Tetragonal As2O2BrI from first principles

As2O2BrI was modelled from Bi2O2BrI (P4mm; itself made from BiOBr by substitution) by replacing Bi by As.

VASP relaxed the cell in PBE+D3(BJ), with PBE PAW potentials (O, As, Br, I), a 520 eV cutoff, Gaussian smearing of 0.02 eV. That geometry also served for the hybrid B3LYP (VASP) and r2SCAN+D3(BJ) (GPAW).

Computing times, on virtual CPUs of a shared server
Method | k-points | One run
PBE+D3(BJ) (VASP) | 7×7×4 | not given
r2SCAN+D3(BJ) (GPAW) | 7×7×4 | 2.7 min on 2 CPUs
B3LYP (VASP) | 4×4×2 | not given
One run is the wall time to compute the 6-atom cell from scratch, at fixed geometry with those k-points, plus any analysis of its bands, orbitals and charges, which differs between methods.

A machine-learned potential finds that this structure, once disturbed, distorts and gains at least 157 meV per atom. Spin-orbit coupling is left out of the properties listed below, though the crystal holds I. The formation energy's elemental references include the Br2 molecule and the I2 molecule.

Band gap (eV): PBE+D3(BJ) gives 0.37, B3LYP gives 1.42, r2SCAN+D3(BJ) gives 0.57
Formation energy (eV/atom): PBE+D3(BJ) gives −0.751
Volume per atom (Å³): PBE+D3(BJ) gives 18.83
Harmonic-mean electron mass (m_e): PBE+D3(BJ) gives 0.272
Highest TO phonon at Γ (cm⁻¹): PBE+D3(BJ) gives 467

In PBE+D3(BJ) the gap is indirect; the valence edge is mainly I p; the conduction edge is mainly As p. The machine-learned potential MACE-MPA-0+D3(BJ) has no result, as it relaxes the crystal to another structure.

At 0 K, PBE+D3(BJ) finds it unstable, with imaginary vibration at the zone centre (down to 149i cm⁻¹).

The crystal is tetragonal (P4mm). Its primitive cell in fractional coordinates:
a, b, c = 3.634, 3.634, 8.558 Å; α, β, γ = 90°, 90°, 90°
O 0 0.5 0.0047
O 0.5 0 0.0047
Br 0 0 0.3166
I 0.5 0.5 0.6686
As 0 0 0.873
As 0.5 0.5 0.1324